Relaxed structures: SbVSe4

A uniaxial stress strained SbVSe4 along [11-20]. Positive strain is tensile. Indices refer to the conventional cell of the ordered crystal (P-6m2). The atoms and the rest of the lattice relaxed, so that the only stress is the imposed one.

SbVSe4 (P-6m2), -0.5% uniaxial strain along [11-20], spin-polarized, relaxed in PBE+D3(BJ) (VASP):
{"group": "Amm2", "cell": {"a": 12.867, "b": 3.448, "c": 6.009}, "sites": [["Sb", "2a", 0, 0, 0.9999], ["Se", "4c", 0.1498, 0, 0.6673], ["Se", "4c", 0.3794, 0, 0.9995], ["V", "2b", 0.5, 0, 0.6665]]}

SbVSe4 (P-6m2), +0.5% uniaxial strain along [11-20], spin-polarized, relaxed in PBE+D3(BJ) (VASP):
{"group": "Amm2", "cell": {"a": 12.833, "b": 3.483, "c": 5.994}, "sites": [["Sb", "2a", 0, 0, 0.9998], ["Se", "4c", 0.1498, 0, 0.3338], ["Se", "4c", 0.3793, 0, 0.9997], ["V", "2b", 0.5, 0, 0.3334]]}

SbVSe4 (P-6m2), +1% uniaxial strain along [11-20], spin-polarized, relaxed in PBE+D3(BJ) (VASP):
{"group": "Amm2", "cell": {"a": 12.811, "b": 3.5, "c": 5.988}, "sites": [["Sb", "2a", 0, 0, 0.9998], ["Se", "4c", 0.1499, 0, 0.3344], ["Se", "4c", 0.3792, 0, 0.9991], ["V", "2b", 0.5, 0, 0.3332]]}

SbVSe4 (P-6m2), +1% uniaxial strain along [11-20], other dimensions held, spin-polarized, relaxed in PBE+D3(BJ) (VASP):
{"group": "Amm2", "cell": {"a": 12.85, "b": 3.5, "c": 6.002}, "sites": [["Sb", "2a", 0, 0, 0.9997], ["Se", "4c", 0.1494, 0, 0.3341], ["Se", "4c", 0.3796, 0, 0.9994], ["V", "2b", 0.5, 0, 0.3334]]}
